Nb2WSeS5 (Cm)

Nb2WSeS5 was derived from Nb2MoSe6 (C2/m) by replacing Mo by W, then replacing 83.3% of the Se by S in an ordered pattern.

Method
Our DFT code relaxed the cell in r2SCAN+D3(BJ), with our DFT code's soft PAW datasets, plane waves to 500 eV, Gaussian smearing of 0.1 eV. That geometry also served for the hybrid HSE06+D3(BJ) (our DFT code).

Computing times, on virtual CPUs of a shared Intel Xeon server
Method | k-points | One run
r2SCAN+D3(BJ) (our DFT code) | 10×5×10 | 4.4 min on 2 CPUs
r2SCAN+D3(BJ) (VASP) | 10×5×10 | not given
HSE06+D3(BJ) (our DFT code) | 10×5×10 | 4.1 min on 12 CPUs
One run is the wall time to compute the 9-atom cell from scratch, at fixed geometry with those k-points, plus any analysis of its bands, orbitals and charges, which differs between methods.

A machine-learned potential finds that this structure, once disturbed, distorts and gains at least 10 meV per atom. The formation energy's elemental references include the S8 molecule. HSE06+D3(BJ) tends to make a metal's bands too wide and its moments too large, so a GGA is often nearer to measurement. The density of states is a broadened average over interpolated bands, and can be 20% or more from the value at the Fermi level itself.

Structure
The crystal is monoclinic (Cm). Its primitive cell in JSON:
{"lattice_angstrom": [[0.0, 3.3419, 0.0], [-2.7781, 0.0, 6.5977], [7.921, -1.6709, 0.3249]], "species": ["S", "S", "S", "S", "S", "Se", "Nb", "Nb", "W"], "fractional": [[0.1652, 0.0638, 0.3304], [0.1731, 0.566, 0.3462], [0.8278, 0.4287, 0.6555], [0.4951, 0.2463, 0.9902], [0.5057, 0.7534, 0.0114], [0.8308, 0.9475, 0.6615], [0.3481, 0.6933, 0.6961], [0.6515, 0.2976, 0.303], [0.0029, 0.0035, 0.0057]]}

Properties
Formation energy (eV/atom): r2SCAN+D3(BJ) gives −1.033
Volume per atom (Å³): r2SCAN+D3(BJ) gives 19.74
Density of states within 0.4 eV of E_F (states/eV per atom): r2SCAN+D3(BJ) gives 0.32, HSE06+D3(BJ) gives 0.25

It has no band gap in r2SCAN+D3(BJ), and the states at the Fermi level are mainly Nb d, S p and W d. It has none in HSE06+D3(BJ) either. The tight-binding model GFN1-xTB disagrees on the density of states within 0.4 eV of E_F, giving 0.68 states/eV per atom.